Relaxed structures: CoFe

In CoFe, every Fe atom was replaced by Mn or Ru. Each began in the structure of CoFe, and the atoms and the lattice relaxed within its symmetry.

CoFe (Pm-3m), spin-polarized, relaxed in r2SCAN (GPAW):
{"group": "Pm-3m", "cell": {"a": 2.845}, "sites": [["Co", "1b", 0.5, 0.5, 0.5], ["Fe", "1a", 0, 0, 0]]}

CoMn (Pm-3m), spin-polarized, relaxed in RPBE (Quantum ESPRESSO):
{"group": "Pm-3m", "cell": {"a": 2.878}, "sites": [["Co", "1b", 0.5, 0.5, 0.5], ["Mn", "1a", 0, 0, 0]]}

CoRu (Pm-3m), spin-polarized, unstable to distortion according to a learned potential, relaxed in PBE (VASP):
{"group": "Pm-3m", "cell": {"a": 2.923}, "sites": [["Co", "1b", 0.5, 0.5, 0.5], ["Ru", "1a", 0, 0, 0]]}

CoRu (Pm-3m), spin-polarized, unstable to distortion according to a learned potential, relaxed in RPBE (Quantum ESPRESSO):
{"group": "Pm-3m", "cell": {"a": 2.949}, "sites": [["Co", "1b", 0.5, 0.5, 0.5], ["Ru", "1a", 0, 0, 0]]}

CoRu (Pm-3m), held on the lattice of CoFe, spin-polarized, relaxed in PBE (VASP):
{"group": "Pm-3m", "cell": {"a": 2.842}, "sites": [["Co", "1b", 0.5, 0.5, 0.5], ["Ru", "1a", 0, 0, 0]]}

CoRu (Pm-3m), held on the lattice of CoFe, spin-polarized, relaxed in RPBE (Quantum ESPRESSO):
{"group": "Pm-3m", "cell": {"a": 2.874}, "sites": [["Co", "1b", 0.5, 0.5, 0.5], ["Ru", "1a", 0, 0, 0]]}

CoRu (Pm-3m), held on the lattice of CoFe, spin-polarized, relaxed in r2SCAN (GPAW) (doubtful):
{"group": "Pm-3m", "cell": {"a": 2.845}, "sites": [["Co", "1b", 0.5, 0.5, 0.5], ["Ru", "1a", 0, 0, 0]]}
